Relaxed structures: RbSn2P3O12

In RbSn2P3O12, every P atom was replaced by N, As or Sb. Each began in the structure of RbSn2P3O12, and the atoms and the lattice relaxed within its symmetry.

RbSn2N3O12 (R-3), relaxed in PBEsol (VASP):
{"group": "R-3", "cell": {"a": 7.754, "c": 23.028}, "sites": [["N", "18f", 0.003, 0.3054, 0.7493], ["O", "18f", 0.04, 0.2548, 0.6947], ["O", "18f", 0.0751, 0.8377, 0.5923], ["O", "18f", 0.0767, 0.5532, 0.8824], ["O", "18f", 0.0927, 0.571, 0.5601], ["Rb", "3a", 0, 0, 0], ["Rb", "3b", 0, 0, 0.5], ["Sn", "6c", 0, 0, 0.1646], ["Sn", "6c", 0, 0, 0.346]]}

RbSn2As3O12 (R-3), relaxed in PBEsol (VASP):
{"group": "R-3", "cell": {"a": 8.615, "c": 24.873}, "sites": [["As", "18f", 0.0013, 0.7166, 0.7508], ["O", "18f", 0.0386, 0.8212, 0.6902], ["O", "18f", 0.04, 0.1992, 0.5926], ["O", "18f", 0.0925, 0.2158, 0.8975], ["O", "18f", 0.1037, 0.2264, 0.201], ["Rb", "3a", 0, 0, 0], ["Rb", "3b", 0, 0, 0.5], ["Sn", "6c", 0, 0, 0.1535], ["Sn", "6c", 0, 0, 0.3532]]}

RbSn2Sb3O12 (R-3), relaxed in PBEsol (VASP):
{"group": "R-3", "cell": {"a": 9.008, "c": 25.573}, "sites": [["O", "18f", 0.0278, 0.1869, 0.5903], ["O", "18f", 0.0469, 0.8362, 0.6855], ["O", "18f", 0.0967, 0.8844, 0.1979], ["O", "18f", 0.0997, 0.2094, 0.8988], ["Rb", "3a", 0, 0, 0], ["Rb", "3b", 0, 0, 0.5], ["Sb", "18f", 0.0026, 0.7295, 0.7516], ["Sn", "6c", 0, 0, 0.1494], ["Sn", "6c", 0, 0, 0.3575]]}

RbSn2As3O12 (R-3), held on the lattice of RbSn2P3O12, relaxed in r2SCAN (VASP):
{"group": "R-3", "cell": {"a": 8.334, "c": 24.111}, "sites": [["As", "18f", 0.0013, 0.713, 0.7513], ["O", "18f", 0.0226, 0.8069, 0.6884], ["O", "18f", 0.0649, 0.2138, 0.5906], ["O", "18f", 0.1003, 0.5476, 0.868], ["O", "18f", 0.1097, 0.5533, 0.5637], ["Rb", "3a", 0, 0, 0], ["Rb", "3b", 0, 0, 0.5], ["Sn", "6c", 0, 0, 0.1535], ["Sn", "6c", 0, 0, 0.3553]]}

RbSn2As3O12 (R-3), held on the lattice of RbSn2P3O12, relaxed in PBEsol (VASP):
{"group": "R-3", "cell": {"a": 8.358, "c": 24.117}, "sites": [["As", "18f", 0.0013, 0.7133, 0.7513], ["O", "18f", 0.024, 0.8053, 0.6873], ["O", "18f", 0.0661, 0.2134, 0.5899], ["O", "18f", 0.1, 0.5504, 0.8682], ["O", "18f", 0.1099, 0.5556, 0.564], ["Rb", "3a", 0, 0, 0], ["Rb", "3b", 0, 0, 0.5], ["Sn", "6c", 0, 0, 0.1536], ["Sn", "6c", 0, 0, 0.3553]]}
